Relaxed structures: Pt2Pd2GeSi3

Shear strain was applied to Pt2Pd2GeSi3 between [100] and [010]. The strain is the decrease of the right angle between them, in hundredths of a radian. Indices refer to the conventional cell of the ordered crystal (Pm). Only the atoms relaxed in the strained cells.

Pt2Pd2GeSi3 (Pm), relaxed in r2SCAN (VASP):
{"group": "Pm", "cell": {"a": 5.632, "b": 3.58, "c": 6.075, "beta": 90.09}, "sites": [["Ge", "1b", 0.3183, 0.5, 0.0831], ["Pd", "1a", 0.9928, 0, 0.193], ["Pd", "1b", 0.9982, 0.5, 0.7996], ["Pt", "1a", 0.5069, 0, 0.3136], ["Pt", "1b", 0.5042, 0.5, 0.6939], ["Si", "1a", 0.1856, 0, 0.5771], ["Si", "1a", 0.6779, 0, 0.919], ["Si", "1b", 0.816, 0.5, 0.4208]]}

Pt2Pd2GeSi3 (Pm), +1.5% shear strain between [100] and [010], relaxed in r2SCAN (VASP):
8
Lattice="5.6327 0.042 -0.0027 -0.027 -3.5798 0 0.0069 0 -6.0751" pbc="T T T"
Ge 1.786 -1.773 -5.571
Pd 5.597 0.042 -4.905
Pt 2.86 0.017 -4.171
Si 4.587 -1.757 -3.521
Si 1.021 -3.569 -2.57
Pt 2.829 -1.771 -1.861
Pd 5.612 -1.738 -1.221
Si 3.818 0.02 -0.494

Pt2Pd2GeSi3 (Pm), +1.5% shear strain between [100] and [010], relaxed in PBEsol (VASP):
8
Lattice="5.5941 0.0419 -0.0003 -0.0268 -3.5719 0 0.0043 0 -6.0295" pbc="T T T"
Ge 1.773 -1.769 -5.522
Pd 5.548 -3.528 -4.877
Pt 2.852 0.018 -4.13
Si 4.567 -1.751 -3.504
Si 1.003 -3.564 -2.536
Pt 2.791 -1.767 -1.86
Pd 5.551 -1.739 -1.191
Si 3.796 0.021 -0.499

Pt2Pd2GeSi3 (Pm), +3% shear strain between [100] and [010], relaxed in r2SCAN (VASP):
8
Lattice="5.6327 0.084 -0.0027 -0.054 -3.5798 0 0.0069 0.0001 -6.0751" pbc="T T T"
Ge 1.774 -1.756 -5.572
Pd 5.542 -3.496 -4.906
Pt 2.858 0.034 -4.171
Si 4.575 -1.724 -3.52
Si 0.993 -3.559 -2.571
Pt 2.817 -1.753 -1.861
Pd 5.6 -1.686 -1.221
Si 3.815 0.041 -0.493

Pt2Pd2GeSi3 (Pm), +3% shear strain between [100] and [010], relaxed in PBEsol (VASP):
8
Lattice="5.5941 0.0838 -0.0003 -0.0536 -3.5719 0 0.0043 0.0001 -6.0295" pbc="T T T"
Ge 1.761 -1.751 -5.522
Pd 5.52 -3.485 -4.878
Pt 2.851 0.037 -4.13
Si 4.555 -1.716 -3.503
Si 0.975 -3.556 -2.537
Pt 2.778 -1.748 -1.861
Pd 5.539 -1.692 -1.191
Si 3.793 0.043 -0.498

Pt2Pd2GeSi3 (Pm), +4.5% shear strain between [100] and [010], relaxed in r2SCAN (VASP):
8
Lattice="5.6327 0.126 -0.0027 -0.081 -3.5798 0 0.0069 0.0001 -6.0751" pbc="T T T"
Ge 1.763 -1.738 -5.572
Pd 5.512 -3.454 -4.908
Pt 2.856 0.051 -4.17
Si 4.565 -1.69 -3.518
Si 0.964 -3.55 -2.572
Pt 2.806 -1.733 -1.862
Pd 5.59 -1.635 -1.221
Si 3.811 0.06 -0.491

Pt2Pd2GeSi3 (Pm), +4.5% shear strain between [100] and [010], relaxed in PBEsol (VASP):
8
Lattice="5.5941 0.1258 -0.0003 -0.0804 -3.5719 0 0.0043 0.0001 -6.0295" pbc="T T T"
Ge 1.749 -1.733 -5.523
Pd 5.491 -3.441 -4.88
Pt 2.849 0.056 -4.129
Si 4.545 -1.681 -3.501
Si 1.026 0.023 -2.539
Pt 2.767 -1.729 -1.861
Pd 5.529 -1.645 -1.191
Si 3.79 0.063 -0.497
